Relaxed structures: Sc2V2PtCu

Hydrostatic pressure was applied to Sc2V2PtCu. The atoms and the lattice relaxed at each pressure.

Sc2V2PtCu (P4/mmm), at 4 GPa, relaxed in PBEsol (VASP):
{"group": "P4/mmm", "cell": {"a": 3.031, "c": 10.116}, "sites": [["Cu", "1a", 0, 0, 0], ["Pt", "1d", 0.5, 0.5, 0.5], ["Sc", "2h", 0.5, 0.5, 0.1713], ["V", "2g", 0, 0, 0.3513]]}

Sc2V2PtCu (P4/mmm), at 8 GPa, relaxed in PBEsol (VASP):
{"group": "P4/mmm", "cell": {"a": 3.007, "c": 10.018}, "sites": [["Cu", "1a", 0, 0, 0], ["Pt", "1d", 0.5, 0.5, 0.5], ["Sc", "2h", 0.5, 0.5, 0.1703], ["V", "2g", 0, 0, 0.3497]]}

Sc2V2PtCu (P4/mmm), at 12 GPa, relaxed in PBEsol (VASP):
{"group": "P4/mmm", "cell": {"a": 2.984, "c": 9.928}, "sites": [["Cu", "1a", 0, 0, 0], ["Pt", "1d", 0.5, 0.5, 0.5], ["Sc", "2h", 0.5, 0.5, 0.1695], ["V", "2g", 0, 0, 0.3483]]}
